Relaxed structures: HgS

Films of HgS were cut with (001), (100), (110) or (101) faces. Each has the bulk's composition, and bare surfaces. The in-plane lattice was held at the bulk's, and all atoms relaxed.

HgS (P42/mnm), relaxed in r2SCAN+D3(BJ):
{"group": "P4_2/mnm", "cell": {"a": 7.138, "c": 4.22}, "sites": [["Hg", "4f", 0.1871, 0.1871, 0], ["S", "4g", 0.1802, 0.8198, 0]]}

The (001) surface of HgS (P42/mnm), 12.5 Å film, relaxed in r2SCAN:
24
Lattice="7.2002 0 0 0 7.2002 0 0 0 23.4049" pbc="T T F"
S 2.302 2.302 6.233
S 4.898 4.898 6.233
Hg 4.73 2.47 7.016
Hg 2.47 4.73 7.016
Hg 1.41 1.41 8.327
Hg 5.79 5.79 8.327
S 5.975 1.226 8.655
S 1.226 5.975 8.655
S 2.308 2.308 10.573
S 4.893 4.893 10.573
Hg 4.929 2.271 10.761
Hg 2.271 4.929 10.761
Hg 1.329 1.329 12.643
Hg 5.871 5.871 12.643
S 5.908 1.292 12.832
S 1.292 5.908 12.832
S 2.374 2.374 14.75
S 4.826 4.826 14.75
Hg 5.01 2.19 15.078
Hg 2.19 5.01 15.078
Hg 1.13 1.13 16.389
Hg 6.07 6.07 16.389
S 5.902 1.298 17.172
S 1.298 5.902 17.172

The (001) surface of HgS (P42/mnm), 12.5 Å film, relaxed in PBEsol:
24
Lattice="7.1595 0 0 0 7.1595 0 0 0 23.4049" pbc="T T F"
S 2.293 2.293 6.309
S 4.866 4.866 6.309
Hg 4.7 2.459 7.078
Hg 2.459 4.7 7.078
Hg 1.403 1.403 8.397
Hg 5.757 5.757 8.397
S 5.955 1.204 8.682
S 1.204 5.955 8.682
S 2.307 2.307 10.603
S 4.853 4.853 10.603
Hg 4.903 2.257 10.748
Hg 2.257 4.903 10.748
Hg 1.323 1.323 12.657
Hg 5.837 5.837 12.657
S 5.887 1.273 12.802
S 1.273 5.887 12.802
S 2.375 2.375 14.723
S 4.784 4.784 14.723
Hg 4.983 2.177 15.008
Hg 2.177 4.983 15.008
Hg 1.12 1.12 16.327
Hg 6.039 6.039 16.327
S 5.873 1.287 17.096
S 1.287 5.873 17.096

The (001) surface of HgS (P42/mnm), 12.5 Å film, relaxed in r2SCAN+D3(BJ):
24
Lattice="7.136 0 0 0 7.136 0 0 0 23.4049" pbc="T T F"
S 2.265 2.265 6.209
S 4.871 4.871 6.209
Hg 4.691 2.445 6.993
Hg 2.445 4.691 6.993
Hg 1.413 1.413 8.333
Hg 5.723 5.723 8.333
S 5.918 1.218 8.651
S 1.218 5.918 8.651
S 2.279 2.279 10.574
S 4.857 4.857 10.574
Hg 4.892 2.244 10.749
Hg 2.244 4.892 10.749
Hg 1.324 1.324 12.656
Hg 5.812 5.812 12.656
S 5.847 1.289 12.831
S 1.289 5.847 12.831
S 2.35 2.35 14.754
S 4.786 4.786 14.754
Hg 4.981 2.155 15.072
Hg 2.155 4.981 15.072
Hg 1.123 1.123 16.412
Hg 6.013 6.013 16.412
S 5.833 1.303 17.196
S 1.303 5.833 17.196

The (100) surface of HgS (P42/mnm), 14.3 Å film, relaxed in r2SCAN:
16
Lattice="7.2002 0 0 0 4.2198 0 0 0 24.7816" pbc="T T F"
S 4.989 2.11 6.528
Hg 2.597 2.11 7.047
S 1.264 0 7.381
Hg 5.625 0 7.709
Hg 1.498 0 9.953
S 6.045 0 10.253
S 2.466 2.11 10.951
Hg 5.175 2.11 11.317
Hg 2.026 2.11 13.464
S 4.735 2.11 13.831
S 1.155 0 14.529
Hg 5.702 0 14.828
Hg 1.575 0 17.072
S 5.936 0 17.401
Hg 4.603 2.11 17.735
S 2.211 2.11 18.254

The (100) surface of HgS (P42/mnm), 14.3 Å film, relaxed in PBEsol:
16
Lattice="7.1595 0 0 0 4.1622 0 0 0 24.7816" pbc="T T F"
S 4.961 2.081 6.383
Hg 2.641 2.081 7.104
S 1.313 0 7.523
Hg 5.732 0 7.506
Hg 1.334 0 10.116
S 5.891 0 10.086
S 2.305 2.081 11.122
Hg 4.904 2.081 11.057
Hg 2.255 2.081 13.724
S 4.855 2.081 13.66
S 1.268 0 14.696
Hg 5.826 0 14.666
Hg 1.428 0 17.275
S 5.846 0 17.258
Hg 4.519 2.081 17.678
S 2.198 2.081 18.398

The (100) surface of HgS (P42/mnm), 14.3 Å film, relaxed in r2SCAN+D3(BJ):
16
Lattice="7.136 0 0 0 4.2225 0 0 0 24.7816" pbc="T T F"
S 4.928 2.111 6.834
Hg 2.498 2.111 7.094
S 1.157 0 7.339
Hg 5.478 0 8.048
Hg 1.642 0 9.853
S 6.164 0 10.506
S 2.619 2.111 10.828
Hg 5.298 2.111 11.559
Hg 1.838 2.111 13.223
S 4.517 2.111 13.954
S 0.972 0 14.276
Hg 5.494 0 14.928
Hg 1.658 0 16.734
S 5.979 0 17.442
Hg 4.638 2.111 17.688
S 2.208 2.111 17.948

The (110) surface of HgS (P42/mnm), 12.7 Å film, relaxed in r2SCAN:
20
Lattice="10.1826 0 0 0 4.2198 0 0 0 23.1257" pbc="T T F"
S 3.2 0 6.406
S 6.982 0 6.406
Hg 2.183 2.11 7.045
Hg 7.999 2.11 7.045
Hg 5.091 0 8.189
S 0 2.11 8.379
S 5.091 2.11 9.67
Hg 0 0 9.752
S 1.877 0 11.563
S 8.306 0 11.563
Hg 3.276 2.11 11.563
Hg 6.906 2.11 11.563
Hg 0 0 13.374
S 5.091 2.11 13.455
S 0 2.11 14.746
Hg 5.091 0 14.937
Hg 2.183 2.11 16.081
Hg 7.999 2.11 16.081
S 3.2 0 16.72
S 6.982 0 16.72

The (110) surface of HgS (P42/mnm), 12.7 Å film, relaxed in PBEsol:
20
Lattice="10.1251 0 0 0 4.1622 0 0 0 23.1257" pbc="T T F"
S 3.21 0 6.429
S 6.915 0 6.429
Hg 2.162 2.081 7.063
Hg 7.963 2.081 7.063
Hg 5.063 0 8.221
S 0 2.081 8.372
S 5.063 2.081 9.702
Hg 0 0 9.76
S 1.844 0 11.563
S 8.281 0 11.563
Hg 3.255 2.081 11.563
Hg 6.87 2.081 11.563
Hg 0 0 13.365
S 5.063 2.081 13.423
S 0 2.081 14.754
Hg 5.063 0 14.905
Hg 2.162 2.081 16.063
Hg 7.963 2.081 16.063
S 3.21 0 16.696
S 6.915 0 16.696

The (110) surface of HgS (P42/mnm), 12.7 Å film, relaxed in r2SCAN+D3(BJ):
20
Lattice="10.0918 0 0 0 4.2225 0 0 0 23.1257" pbc="T T F"
S 3.167 0 6.419
S 6.925 0 6.419
Hg 2.168 2.111 7.07
Hg 7.924 2.111 7.07
Hg 5.046 0 8.21
S 0 2.111 8.415
S 5.046 2.111 9.669
Hg 0 0 9.763
S 1.874 0 11.563
S 8.218 0 11.563
Hg 3.244 2.111 11.563
Hg 6.847 2.111 11.563
Hg 0 0 13.363
S 5.046 2.111 13.456
S 0 2.111 14.711
Hg 5.046 0 14.916
Hg 2.168 2.111 16.056
Hg 7.924 2.111 16.056
S 3.167 0 16.706
S 6.925 0 16.706

The (101) surface of HgS (P42/mnm), 14.4 Å film, relaxed in r2SCAN:
32
Lattice="7.2002 0 0 0 8.3456 0 0 0 25.134" pbc="T T F"
S 1.795 3.4 6.196
S 1.805 7.573 6.196
Hg 0.034 0.56 6.971
Hg 3.576 0.56 6.973
Hg 0.024 4.733 6.973
Hg 3.566 4.732 6.971
S 5.408 1.886 7.656
S 5.393 6.058 7.656
S 1.939 1.001 9.911
S 1.661 5.174 9.911
Hg 0.176 2.342 10.717
Hg 3.775 2.277 10.672
Hg 7.025 6.45 10.672
Hg 3.425 6.515 10.717
S 5.541 3.612 11.486
S 5.259 7.785 11.486
S 1.941 2.754 13.648
S 1.659 6.927 13.648
Hg 3.776 4.024 14.417
Hg 7.025 8.197 14.417
Hg 0.175 4.089 14.462
Hg 3.425 8.262 14.462
S 5.261 1.192 15.223
S 5.54 5.365 15.223
S 1.793 0.308 17.478
S 1.807 4.48 17.478
Hg 3.624 1.633 18.161
Hg 7.166 1.634 18.163
Hg 3.634 5.806 18.163
Hg 7.176 5.806 18.161
S 5.396 2.966 18.938
S 5.405 7.139 18.938

The (101) surface of HgS (P42/mnm), 14.4 Å film, relaxed in PBEsol:
32
Lattice="7.1595 0 0 0 8.2815 0 0 0 25.134" pbc="T T F"
S 2.113 3.716 6.124
S 1.467 7.857 6.124
Hg 6.802 0.755 6.983
Hg 3.119 0.989 7.031
Hg 3.937 4.896 6.983
Hg 0.461 5.13 7.031
S 5.076 2.132 7.758
S 5.664 6.273 7.758
S 2.147 1.028 9.89
S 1.433 5.169 9.89
Hg 4.132 2.109 10.636
Hg 6.608 6.249 10.636
Hg 0.548 2.459 10.868
Hg 3.032 6.6 10.868
S 5.735 3.533 11.63
S 5.004 7.674 11.63
S 2.155 2.784 13.504
S 1.425 6.925 13.504
Hg 4.128 3.858 14.266
Hg 6.611 7.998 14.266
Hg 3.028 0.068 14.498
Hg 0.552 4.209 14.498
S 5.013 1.148 15.244
S 5.727 5.289 15.244
S 2.084 0.044 17.376
S 1.496 4.185 17.376
Hg 4.041 1.187 18.103
Hg 6.698 5.328 18.103
Hg 0.357 1.421 18.151
Hg 3.222 5.562 18.151
S 5.692 2.601 19.01
S 5.047 6.742 19.01

The (101) surface of HgS (P42/mnm), 14.4 Å film, relaxed in r2SCAN+D3(BJ):
32
Lattice="7.136 0 0 0 8.2913 0 0 0 25.134" pbc="T T F"
S 1.775 3.166 6.405
S 1.793 7.311 6.405
Hg 0.041 0.379 7.174
Hg 3.549 0.376 7.171
Hg 0.019 4.522 7.171
Hg 3.527 4.525 7.174
S 5.361 1.733 7.831
S 5.343 5.879 7.831
S 1.796 0.871 10.044
S 1.772 5.016 10.044
Hg 0.016 2.237 10.77
Hg 3.584 2.231 10.764
Hg 3.552 6.382 10.77
Hg 7.12 6.376 10.764
S 5.365 3.595 11.493
S 5.339 7.74 11.493
S 1.797 2.73 13.641
S 1.771 6.875 13.641
Hg 0.016 4.094 14.37
Hg 3.584 4.088 14.364
Hg 3.552 8.24 14.37
Hg 7.12 8.233 14.364
S 5.34 1.308 15.09
S 5.364 5.454 15.09
S 1.775 0.446 17.303
S 1.793 4.592 17.303
Hg 3.587 1.803 17.963
Hg 7.095 1.8 17.96
Hg 3.609 5.946 17.96
Hg 7.117 5.948 17.963
S 5.343 3.159 18.729
S 5.361 7.304 18.729
